Monoclinic Mn3Ni3Sn2 from first principles

The starting structure is that of Mn3Sn (P6_3/mmc), with half of the Mn replaced by Ni in one ordered arrangement.

Method
PBE: plane-wave DFT (VASP), gave the structure
MACE-MPA-0: machine-learned potential, relaxed for itself

Computing times, on virtual CPUs of a shared server
Method | k-points | One run
PBE (VASP) | 8×8×8 | 2.9 min on 12 CPUs
r2SCAN (VASP) | 8×8×8 | 14 min on 16 CPUs
MACE-MPA-0 | n/a | under 1 s on 1 CPU
One run is the wall time to compute the 8-atom cell from scratch, at fixed geometry with those k-points, plus any analysis of its bands, orbitals and charges, which differs between methods.

The formation energy's elemental references include antiferromagnetic fcc Mn. Bulk Mn3Ni3Sn2 was computed with one antiparallel order, which can lower its symmetry. At its relaxed geometry under PBE, the parallel order ends about 105 meV per magnetic atom higher, and no other order was tried. The k-mesh alone can make changes of about 3% in the density of states, so its trend here is hardly resolved.

Structure
data_Mn3Ni3Sn2
_symmetry_space_group_name_H-M 'Pm'
_symmetry_Int_Tables_number 6
_cell_length_a 5.432
_cell_length_b 4.363
_cell_length_c 5.474
_cell_angle_alpha 90
_cell_angle_beta 118.88
_cell_angle_gamma 90
loop_
_atom_site_label
_atom_site_fract_x
_atom_site_fract_y
_atom_site_fract_z
Mn1 0.6914 0 0.8595
Mn2 0.1457 0 0.8586
Mn3 0.8514 0.5 0.1317
Ni1 0.1597 0 0.342
Ni2 0.3271 0.5 0.1494
Ni3 0.8381 0.5 0.6662
Sn1 0.3274 0.5 0.6515
Sn2 0.6592 0 0.3411

Properties
Formation energy (eV/atom): PBE gives −0.085, MACE-MPA-0 gives −0.077
Spin moment per atom (μB): PBE gives 0.56
Volume per atom (Å³): PBE gives 14.20, MACE-MPA-0 gives 14.25
Bulk modulus (GPa): MACE-MPA-0 gives 105

It has no band gap in PBE, and the states at the Fermi level are mainly Mn d and Ni d.

Experiment
A sample of this composition has been made, with a cell that fits Fm-3m (Malik et al., 2022).

Stability
At 0 K, MACE-MPA-0 finds no imaginary vibration in a supercell of 64 atoms.